MgSc4Ir2 (R-3m)

The starting structure is a calculated one from the Alexandria database (agm006015764).

The geometry is from r2SCAN (our DFT code, 500 eV cutoff) under symmetry constraints. Values from the hybrid HSE06 (our DFT code), PBEsol (our DFT code) and the machine-learned potential MACE-MPA-0 follow a separate relaxation.

Computing times, on virtual CPUs of a shared AMD EPYC server
Method | k-points | One run
r2SCAN (our DFT code) | 10×10×10 | 78 s on 1 CPU
r2SCAN (VASP) | 10×10×10 | not given
PBEsol (our DFT code) | 10×10×10 | 48 s on 1 CPU
rMS-RPBEl (VASP) | 10×10×10 | not given
MS2 (VASP) | 10×10×10 | not given
HSE03 (our DFT code) | 8×8×8 | 44 s on 8 CPUs
HSE06 (our DFT code) | 8×8×8 | 56 s on 8 CPUs
MACE-MPA-0 | n/a | under 1 s on 1 CPU
One run is the wall time to compute the 7-atom cell from scratch, at fixed geometry with those k-points, plus any analysis of its bands, orbitals and charges, which differs between methods.

HSE06 tends to make a metal's bands too wide and its moments too large, so a GGA is often nearer to measurement. The density of states is a broadened average over interpolated bands, and can be 20% or more from the value at the Fermi level itself.

The crystal is trigonal (R-3m). Its primitive cell in POSCAR format:
MgSc4Ir2
1.0
-4.6624 0 0
2.3312 -4.0378 0
2.3312 1.3459 7.3407
Mg Sc Ir
1 4 2
Direct
0 0 0
0.2645 0.1323 0.3968
0.7355 0.8677 0.6032
0.7689 0.3845 0.1534
0.2311 0.6155 0.8466
0.5078 0.2539 0.7617
0.4922 0.7461 0.2383

Formation energy (eV/atom): r2SCAN gives −0.725, HSE06 gives −0.759, PBEsol gives −0.623, MACE-MPA-0 gives −0.653
Volume per atom (Å³): r2SCAN gives 19.74, HSE06 gives 19.82, PBEsol gives 19.25, MACE-MPA-0 gives 19.82
Bulk modulus (GPa): r2SCAN gives 107, HSE06 gives 107, PBEsol gives 109, MACE-MPA-0 gives 95
Density of states at E_F (states/eV per atom): r2SCAN gives 0.83, HSE06 gives 0.50, PBEsol gives 0.86
Shear modulus (GPa): r2SCAN gives 22, HSE06 gives 30, PBEsol gives 25, MACE-MPA-0 gives 21
Debye temperature from elasticity (K): r2SCAN gives 219, HSE06 gives 256, PBEsol gives 233, MACE-MPA-0 gives 215

It has no band gap in r2SCAN. It has none in HSE03 or HSE06 either.

At 0 K, PBEsol finds no imaginary vibration at the zone centre.